Computed properties of RuFe2Co (P4/mmm)

RuFe2Co was built from RuFe2Pt (P4/mmm; itself made from CoFe by substitution) by replacing Pt by Co.

How was it computed?
Structure relaxed by PBEsol in our DFT code. Also run on that structure: SCAN (VASP). Relaxed separately: the machine-learned potential SevenNet-0 and PBE (VASP).

Computing times, on virtual CPUs of a shared Intel Xeon (Granite Rapids) server
Method | k-points | One run
PBEsol (our DFT code) | 13×13×7 | 91 s on 1 CPU
PBE (VASP) | 13×13×7 | not given
SCAN (VASP) | 13×13×7 | not given
SevenNet-0 | n/a | under 1 s on 1 CPU
One run is the wall time to compute the 4-atom cell from scratch, at fixed geometry with those k-points, plus any analysis of its bands, orbitals and charges, which differs between methods.

The density of states is a broadened average over interpolated bands, and can be 20% or more from the value at the Fermi level itself. The Fermi velocity is from interpolated bands, which at times puts it 10 to 20% too low. Bulk RuFe2Co was computed with parallel spins. At its relaxed geometry under PBEsol, one antiparallel start ends within 15 meV per magnetic atom, so the true order is left open.

Where are the atoms?
data_RuFe2Co
_symmetry_space_group_name_H-M 'P4/mmm'
_symmetry_Int_Tables_number 123
_cell_length_a 2.847
_cell_length_b 2.847
_cell_length_c 5.792
_cell_angle_alpha 90
_cell_angle_beta 90
_cell_angle_gamma 90
loop_
_atom_site_label
_atom_site_fract_x
_atom_site_fract_y
_atom_site_fract_z
Fe1 0 0 0.265
Ru1 0.5 0.5 0
Co1 0.5 0.5 0.5

What does the calculation predict?
Property | PBEsol | SevenNet-0 | SCAN | PBE
Formation energy (eV/atom) | 0.123 | −0.028 | n/a | 0.089
Spin moment per atom (μB) | 1.84 | n/a | 2.18 | 2.03
Volume per atom (Å³) | 11.74 | 12.46 | n/a | 12.36
Bulk modulus (GPa) | n/a | 184 | n/a | n/a
Density of states at E_F (states/eV per atom) | 1.34 | n/a | 0.65 | 1.20
Highest phonon at Γ (cm⁻¹) | 259 | 272 | n/a | n/a
Mean Fermi velocity (10⁵ m/s) | 2.4 | n/a | 3.2 | 2.4

It has no band gap in PBEsol, and the states at the Fermi level are mainly Fe d and Ru d.

What is known of its stability?
At 0 K, PBEsol finds no imaginary vibration at the zone centre, though SevenNet-0 finds it unstable, with imaginary vibration in a supercell of 16 atoms (down to 61i cm⁻¹). In PBEsol it is unstable against its elements.